Relaxed structures: ScNbS4

Sheets with different numbers of (100) layers were taken from layered ScNbS4, stacked as in the bulk. Indices refer to the conventional cell of the ordered crystal (P2/m). On the hexagonal axes of the simpler crystal in which Sc and Nb aren't told apart, (100) is of the type {0001}. Each sheet stands free in vacuum, and its atoms and in-plane lattice relaxed.

A sheet of ScNbS4 (P2/m), 3 layers, relaxed in PBE+D3(BJ) (VASP):
18
Lattice="3.4902 0 0 0 6.1396 0 0 0 27.0251" pbc="T T F"
S 1.745 1.131 6.466
S 0 4.05 6.45
Sc 0 0.011 7.906
Nb 1.745 3.085 7.926
S 0 2.117 9.374
S 1.745 5.032 9.366
S 1.745 1.111 12.066
S 0 4.03 12.054
Nb 1.745 3.062 13.513
Sc 0 6.132 13.513
S 0 2.095 14.971
S 1.745 5.014 14.959
S 1.745 1.093 17.659
S 0 4.008 17.652
Nb 1.745 3.04 19.099
Sc 0 6.114 19.12
S 0 2.075 20.575
S 1.745 4.994 20.559
